Relaxed structures: Ta2GaCl6

Biaxial strain was applied to Ta2GaCl6 in the (001) plane. Positive strain is tensile. Indices refer to the conventional cell of the ordered crystal (C2/m). The atoms and the rest of the lattice relaxed, so that the only stress is the imposed one.

Ta2GaCl6 (C2/m), unstable to distortion according to a learned potential, relaxed in rev-vdW-DF2 (VASP):
{"group": "C2/m", "cell": {"a": 12.733, "b": 3.325, "c": 10.555, "beta": 111.44}, "sites": [["Cl", "4i", 0.0404, 0, 0.2974], ["Cl", "4i", 0.1433, 0.5, 0.5851], ["Cl", "4i", 0.2003, 0.5, 0.1471], ["Ga", "2a", 0, 0, 0], ["Ta", "4i", 0.2029, 0.5, 0.3849]]}

Ta2GaCl6 (C2/m), -0.5% biaxial strain in the (001) plane, relaxed in r2SCAN+rVV10 (VASP):
{"group": "C2/m", "cell": {"a": 12.703, "b": 3.304, "c": 10.577, "beta": 111.7}, "sites": [["Cl", "4i", 0.0396, 0, 0.2957], ["Cl", "4i", 0.1425, 0.5, 0.5842], ["Cl", "4i", 0.1997, 0.5, 0.1482], ["Ga", "2a", 0, 0, 0], ["Ta", "4i", 0.2029, 0.5, 0.3857]]}

Ta2GaCl6 (C2/m), -0.5% biaxial strain in the (001) plane, relaxed in rev-vdW-DF2 (VASP):
{"group": "C2/m", "cell": {"a": 12.672, "b": 3.308, "c": 10.583, "beta": 111.52}, "sites": [["Cl", "4i", 0.0394, 0, 0.2961], ["Cl", "4i", 0.142, 0.5, 0.5838], ["Cl", "4i", 0.2015, 0.5, 0.1482], ["Ga", "2a", 0, 0, 0], ["Ta", "4i", 0.203, 0.5, 0.3849]]}

Ta2GaCl6 (C2/m), -1% biaxial strain in the (001) plane, relaxed in r2SCAN+rVV10 (VASP):
{"group": "C2/m", "cell": {"a": 12.64, "b": 3.288, "c": 10.594, "beta": 111.69}, "sites": [["Cl", "4i", 0.0387, 0, 0.2946], ["Cl", "4i", 0.1414, 0.5, 0.5832], ["Cl", "4i", 0.2009, 0.5, 0.149], ["Ga", "2a", 0, 0, 0], ["Ta", "4i", 0.203, 0.5, 0.3857]]}

Ta2GaCl6 (C2/m), -1% biaxial strain in the (001) plane, relaxed in rev-vdW-DF2 (VASP):
{"group": "C2/m", "cell": {"a": 12.609, "b": 3.291, "c": 10.605, "beta": 111.54}, "sites": [["Cl", "4i", 0.0384, 0, 0.295], ["Cl", "4i", 0.1409, 0.5, 0.5826], ["Cl", "4i", 0.2027, 0.5, 0.1491], ["Ga", "2a", 0, 0, 0], ["Ta", "4i", 0.203, 0.5, 0.3849]]}

Ta2GaCl6 (C2/m), -1.5% biaxial strain in the (001) plane, relaxed in r2SCAN+rVV10 (VASP):
{"group": "C2/m", "cell": {"a": 12.577, "b": 3.271, "c": 10.608, "beta": 111.65}, "sites": [["Cl", "4i", 0.0378, 0, 0.2937], ["Cl", "4i", 0.1403, 0.5, 0.5823], ["Cl", "4i", 0.202, 0.5, 0.1497], ["Ga", "2a", 0, 0, 0], ["Ta", "4i", 0.203, 0.5, 0.3856]]}

Ta2GaCl6 (C2/m), -1.5% biaxial strain in the (001) plane, relaxed in rev-vdW-DF2 (VASP):
{"group": "C2/m", "cell": {"a": 12.546, "b": 3.275, "c": 10.625, "beta": 111.54}, "sites": [["Cl", "4i", 0.0374, 0, 0.294], ["Cl", "4i", 0.1397, 0.5, 0.5816], ["Cl", "4i", 0.2039, 0.5, 0.1499], ["Ga", "2a", 0, 0, 0], ["Ta", "4i", 0.203, 0.5, 0.3849]]}

Ta2GaCl6 (C2/m), -1.5% biaxial strain in the (001) plane, other dimensions held, relaxed in r2SCAN+rVV10 (VASP):
{"group": "C2/m", "cell": {"a": 12.583, "b": 3.271, "c": 10.532, "beta": 111.39}, "sites": [["Cl", "4i", 0.0384, 0, 0.2938], ["Cl", "4i", 0.1404, 0.5, 0.5834], ["Cl", "4i", 0.2023, 0.5, 0.1477], ["Ga", "2a", 0, 0, 0], ["Ta", "4i", 0.2033, 0.5, 0.3851]]}

Ta2GaCl6 (C2/m), -1.5% biaxial strain in the (001) plane, other dimensions held, relaxed in rev-vdW-DF2 (VASP):
{"group": "C2/m", "cell": {"a": 12.553, "b": 3.275, "c": 10.542, "beta": 111.22}, "sites": [["Cl", "4i", 0.0379, 0, 0.2945], ["Cl", "4i", 0.14, 0.5, 0.583], ["Cl", "4i", 0.2038, 0.5, 0.1477], ["Ga", "2a", 0, 0, 0], ["Ta", "4i", 0.2031, 0.5, 0.3844]]}
